Crystal record: HgMg2Zn2SeTe4 (Cm)

This crystal was derived from HgZn4SeTe4 (R3m; itself made from ZnTe by substitution) by replacing 50% of the Zn by Mg in an ordered pattern.

PBEsol: plane-wave DFT (VASP), gave the structure
HSE06: hybrid DFT (VASP), at the PBEsol geometry
PET-OMat-S: machine-learned potential, relaxed for itself

Computing times, on virtual CPUs of a shared Intel Xeon server
Method | k-points | One run
PBEsol (VASP) | 5×3×5 | 4.5 min on 4 CPUs
r2SCAN (VASP) | 5×3×5 | 6.2 min on 8 CPUs
MS-B86bl (VASP) | 5×3×5 | 6 min on 8 CPUs
HSE06 (VASP) | 3×2×3 | 7.3 min on 16 CPUs
PET-OMat-S | n/a | under 1 s on 1 CPU
One run is the wall time to compute the 20-atom cell from scratch, at fixed geometry with those k-points, plus any analysis of its bands, orbitals and charges, which differs between methods.

Spin-orbit coupling is left out of the properties listed below, though the crystal holds Hg and Te.

The crystal is monoclinic, Cm (No. 8), with a = 35.861 Å, b = 4.391 Å, c = 7.655 Å, β = 93.7°. Its sites are Mg 2a (0.3414, 0, 0.445), 2a (0.2552, 0, 0.756), 2a (0.1523, 0, 0.051), 2a (0.0516, 0, 0.351); Zn 2a (0.8432, 0, 0.952), 2a (0.7537, 0, 0.253), 2a (0.6536, 0, 0.550), 2a (0.5518, 0, 0.844); Se 2a (0.3266, 0, 0.786), 2a (0.8224, 0, 0.264); Te 2a (0.4193, 0, 0.472), 2a (0.9165, 0, 0.974), 2a (0.2296, 0, 0.089), 2a (0.7274, 0, 0.568), 2a (0.1291, 0, 0.388), 2a (0.6256, 0, 0.862), 2a (0.0265, 0, 0.685), 2a (0.5267, 0, 0.159); Hg 2a (0.4489, 0, 0.147), 2a (0.9486, 0, 0.654).

Band gap (eV): PBEsol gives 0.29, HSE06 gives 1.19
Formation energy (eV/atom): PBEsol gives −0.543, PET-OMat-S gives −0.599
Volume per atom (Å³): PBEsol gives 30.07, PET-OMat-S gives 31.57
Bulk modulus (GPa): PET-OMat-S gives 38

The PBEsol gap is so narrow that the bands may be crossed or inverted.

At 0 K, PET-OMat-S finds no imaginary vibration in a supercell of 40 atoms. Its PBEsol energy of mixing from HgZn4SeTe4 and HgMg4SeTe4 in the R3m structure is +10 meV/atom.